Relaxed structures: Cd2SnO4

The crystal structure of Cd2SnO4 was changed from Imma to Fd-3m or Pbam. The composition was held, and the atoms and the lattice relaxed within each structure's symmetry.

Cd2SnO4 (Imma), relaxed in PBE (GPAW):
{"group": "Imma", "cell": {"a": 6.497, "b": 6.54, "c": 9.538}, "sites": [["Cd", "4c", 0.25, 0.25, 0.25], ["Cd", "4e", 0, 0.25, 0.8598], ["O", "8h", 0, 0.0114, 0.2845], ["O", "8i", 0.2168, 0.25, 0.5004], ["Sn", "4b", 0, 0, 0.5]]}

Cd2SnO4 (Fd-3m), relaxed in PBE (GPAW):
{"group": "Fd-3m", "origin": 2, "cell": {"a": 9.293}, "sites": [["Cd", "16d", 0, 0, 0.5], ["O", "32e", 0.0007, 0.0007, 0.2493], ["Sn", "8a", 0.125, 0.125, 0.125]]}

Cd2SnO4 (Pbam), relaxed in PBE (GPAW):
{"group": "Pbam", "cell": {"a": 5.632, "b": 10.104, "c": 3.233}, "sites": [["Cd", "4h", 0.0589, 0.3238, 0.5], ["O", "4g", 0.135, 0.8086, 0], ["O", "4h", 0.2356, 0.0391, 0.5], ["Sn", "2a", 0, 0, 0]]}
